Relaxed structures: MgGa2Al2

One point defect at a time was put into MgGa2Al2: Mg vacancy; Al-on-Mg antisite; Mg-on-Al antisite. The perfect cell has 45 atoms. Its lattice was held, and the atoms relaxed.

A neutral Mg vacancy in MgGa2Al2 (I4/mmm), 45-atom cell, relaxed in r2SCAN:
{"group": "I4/mmm", "cell": {"a": 12.317, "c": 11.026}, "sites": [["Al", "4d", 0, 0.5, 0.25], ["Al", "16k", 0.1673, 0.3327, 0.25], ["Al", "16n", 0, 0.1664, 0.2496], ["Ga", "4e", 0, 0, 0.3917], ["Ga", "16m", 0.1662, 0.1662, 0.1081], ["Ga", "16n", 0, 0.3333, 0.3914], ["Mg", "8h", 0.1674, 0.1674, 0.5], ["Mg", "8i", 0, 0.3268, 0]]}

A neutral Mg vacancy in MgGa2Al2 (I4/mmm), 45-atom cell, relaxed in PBEsol:
{"group": "I4/mmm", "cell": {"a": 12.311, "c": 11.053}, "sites": [["Al", "4d", 0, 0.5, 0.25], ["Al", "16k", 0.1675, 0.3325, 0.25], ["Al", "16n", 0, 0.1664, 0.2499], ["Ga", "4e", 0, 0, 0.3921], ["Ga", "16m", 0.1657, 0.1657, 0.1077], ["Ga", "16n", 0, 0.3333, 0.3917], ["Mg", "8h", 0.1673, 0.1673, 0.5], ["Mg", "8i", 0, 0.329, 0]]}

A neutral Al-on-Mg antisite in MgGa2Al2 (I4/mmm), 45-atom cell, relaxed in r2SCAN:
{"group": "I4/mmm", "cell": {"a": 12.317, "c": 11.026}, "sites": [["Al", "2a", 0, 0, 0], ["Al", "4d", 0, 0.5, 0.25], ["Al", "16k", 0.1668, 0.3332, 0.25], ["Al", "16n", 0, 0.1667, 0.2498], ["Ga", "4e", 0, 0, 0.3911], ["Ga", "16m", 0.1661, 0.1661, 0.1082], ["Ga", "16n", 0, 0.3333, 0.3913], ["Mg", "8h", 0.1676, 0.1676, 0.5], ["Mg", "8i", 0, 0.3325, 0]]}

A neutral Al-on-Mg antisite in MgGa2Al2 (I4/mmm), 45-atom cell, relaxed in PBEsol:
{"group": "I4/mmm", "cell": {"a": 12.311, "c": 11.053}, "sites": [["Al", "2a", 0, 0, 0], ["Al", "4d", 0, 0.5, 0.25], ["Al", "16k", 0.1669, 0.3331, 0.25], ["Al", "16n", 0, 0.1666, 0.2501], ["Ga", "4e", 0, 0, 0.3915], ["Ga", "16m", 0.1658, 0.1658, 0.1079], ["Ga", "16n", 0, 0.3334, 0.3916], ["Mg", "8h", 0.1674, 0.1674, 0.5], ["Mg", "8i", 0, 0.3323, 0]]}

A neutral Mg-on-Al antisite in MgGa2Al2 (I4/mmm), 45-atom cell, relaxed in r2SCAN:
{"group": "I-4m2", "cell": {"a": 12.317, "c": 11.026}, "sites": [["Al", "2c", 0, 0.5, 0.25], ["Al", "8h", 0.1668, 0.3332, 0.25], ["Al", "8h", 0.1669, 0.3331, 0.75], ["Al", "8i", 0, 0.1654, 0.7481], ["Al", "8i", 0, 0.1662, 0.2516], ["Ga", "4e", 0, 0, 0.1087], ["Ga", "8i", 0, 0.3277, 0.8935], ["Ga", "8i", 0, 0.3317, 0.1097], ["Ga", "16j", 0.1667, 0.1671, 0.3919], ["Mg", "2b", 0, 0, 0.5], ["Mg", "2d", 0, 0.5, 0.75], ["Mg", "8g", 0.1651, 0.1651, 0], ["Mg", "8i", 0, 0.3366, 0.5016]]}

A neutral Mg-on-Al antisite in MgGa2Al2 (I4/mmm), 45-atom cell, relaxed in PBEsol:
{"group": "I-4m2", "cell": {"a": 12.311, "c": 11.053}, "sites": [["Al", "2c", 0, 0.5, 0.25], ["Al", "8h", 0.1666, 0.3334, 0.25], ["Al", "8h", 0.1669, 0.3331, 0.75], ["Al", "8i", 0, 0.165, 0.7476], ["Al", "8i", 0, 0.1664, 0.2513], ["Ga", "4e", 0, 0, 0.1085], ["Ga", "8i", 0, 0.3272, 0.8935], ["Ga", "8i", 0, 0.332, 0.1094], ["Ga", "16j", 0.1667, 0.1673, 0.3921], ["Mg", "2b", 0, 0, 0.5], ["Mg", "2d", 0, 0.5, 0.75], ["Mg", "8g", 0.1654, 0.1654, 0], ["Mg", "8i", 0, 0.3363, 0.5002]]}
